MgHfSiO5 (Cc)

This crystal was built from MgTiSiO5 (Cc) by replacing Ti by Hf.

We optimised the atoms and lattice with plane-wave r2SCAN in our DFT code, keeping the symmetry. We then ran the hybrid HSE06 (VASP) on the result. For comparison we relaxed it with PBEsol (our DFT code).

Computing times, on virtual CPUs of a shared AMD EPYC server
Method | k-points | One run
r2SCAN (our DFT code) | 5×5×4 | 1.7 min on 1 CPU
PBEsol (our DFT code) | 5×5×4 | 74 s on 1 CPU
r2SCAN+D3(BJ) (our DFT code) | 5×5×4 | 77 s on 1 CPU
TASK (VASP) | 5×5×4 | not given
B3LYP (VASP) | 3×3×2 | not given
HSE06 (VASP) | 3×3×2 | not given
HSE06+BSE (VASP) | 4×4×3 | not given
One run is the wall time to compute the 16-atom cell from scratch, at fixed geometry with those k-points, plus any analysis of its bands, orbitals and charges, which differs between methods. The time of a method with +BSE in its name includes its semilocal bands and screening, but not the run whose gap it borrows.

Property | r2SCAN | HSE06 | PBEsol
Band gap (eV) | 5.13 | 6.22 | 4.41
Formation energy (eV/atom) | −3.271 | n/a | −3.065
Volume per atom (Å³) | 12.18 | n/a | 12.19
Mean static permittivity | 10.9 | n/a | 11.7
Bulk modulus (GPa) | n/a | n/a | 113
Harmonic-mean electron mass (m_e) | 0.567 | n/a | 0.522

In r2SCAN the gap is indirect; the valence edge is mainly O p. TASK in the program VASP disagrees on the harmonic-mean electron mass, giving 1.142 m_e. Excitons were added by the Bethe-Salpeter equation (HSE06+BSE, in VASP), on PBEsol bands moved rigidly to the gap of HSE06. In tests, such excitons' binding energies lay up to 35% above those of published calculations. The ions are held still. In a polar crystal their screening weakens the real binding, at times severalfold if it is well under 1 eV. The equation's k-mesh and limited bands can put its refractive index 5% off, or 10% near the absorption edge. HSE06's gap is often 1 to 3 eV too narrow in a wide-gap crystal, and about 1 eV in a thin film, which puts the excitons too low by as much, and an index up to 15% too high. In HSE06+BSE, the lowest direct exciton's binding energy is 0.86 eV, the lowest bright exciton's energy is 5.49 eV and the mean refractive index at 589 nm is 1.89. The binding energy counts from the smallest direct gap, and that exciton is dark or weak.

At 0 K, r2SCAN finds no imaginary vibration at the zone centre.

The crystal is monoclinic (Cc). Its primitive cell in POSCAR format:
MgHfSiO5
1.0
3.5088 -4.1399 0.0379
3.5088 4.1399 0.0379
-3.1059 0 6.6743
O Mg Si Hf
10 2 2 2
Direct
0.6791 0.1628 0.2135
0.1628 0.6791 0.7135
0.4871 0.2822 0.8828
0.2822 0.4871 0.3828
0.48 0.0614 0.4849
0.0614 0.48 0.9849
0.7073 0.7092 0.2803
0.7092 0.7073 0.7803
0.1187 0.0048 0.0456
0.0048 0.1187 0.5456
0.7794 0.1205 0.957
0.1205 0.7794 0.457
0.7084 0.0164 0.3822
0.0164 0.7084 0.8822
0.3675 0.3946 0.6403
0.3946 0.3675 0.1403